Relaxed structures: Ag

The outermost plane of Ag on both faces of a (001) film of Ag was replaced by Fe, Ni or Au. The film has 5 atoms in its cell. They relaxed, at the in-plane lattice that an earlier step gave it.

A (001) film of Ag, about 10 Å thick, relaxed in PBE (Quantum ESPRESSO):
5
Lattice="2.9317 0 0 0 2.9317 0 0 0 21.295" pbc="T T F"
Ag 1.466 1.466 6.535
Ag 0 0 8.567
Ag 1.466 1.466 10.648
Ag 0 0 12.728
Ag 1.466 1.466 14.76

A (001) film of Ag, about 10 Å thick, with Fe for the outermost Ag, spin-polarized, relaxed in PBE (Quantum ESPRESSO):
5
Lattice="2.9317 0 0 0 2.9317 0 0 0 21.2127" pbc="T T F"
Fe 1.466 1.466 6.729
Ag 0 0 8.525
Ag 1.466 1.466 10.606
Ag 0 0 12.687
Fe 1.466 1.466 14.483

A (001) film of Ag, about 10 Å thick, with Ni for the outermost Ag, spin-polarized, relaxed in PBE (Quantum ESPRESSO):
5
Lattice="2.9317 0 0 0 2.9317 0 0 0 21.2127" pbc="T T F"
Ni 1.466 1.466 6.889
Ag 0 0 8.533
Ag 1.466 1.466 10.606
Ag 0 0 12.68
Ni 1.466 1.466 14.324

A (001) film of Ag, about 10 Å thick, with Au for the outermost Ag, relaxed in PBE (Quantum ESPRESSO):
5
Lattice="2.9317 0 0 0 2.9317 0 0 0 21.2127" pbc="T T F"
Au 1.466 1.466 6.477
Ag 0 0 8.523
Ag 1.466 1.466 10.606
Ag 0 0 12.689
Au 1.466 1.466 14.736
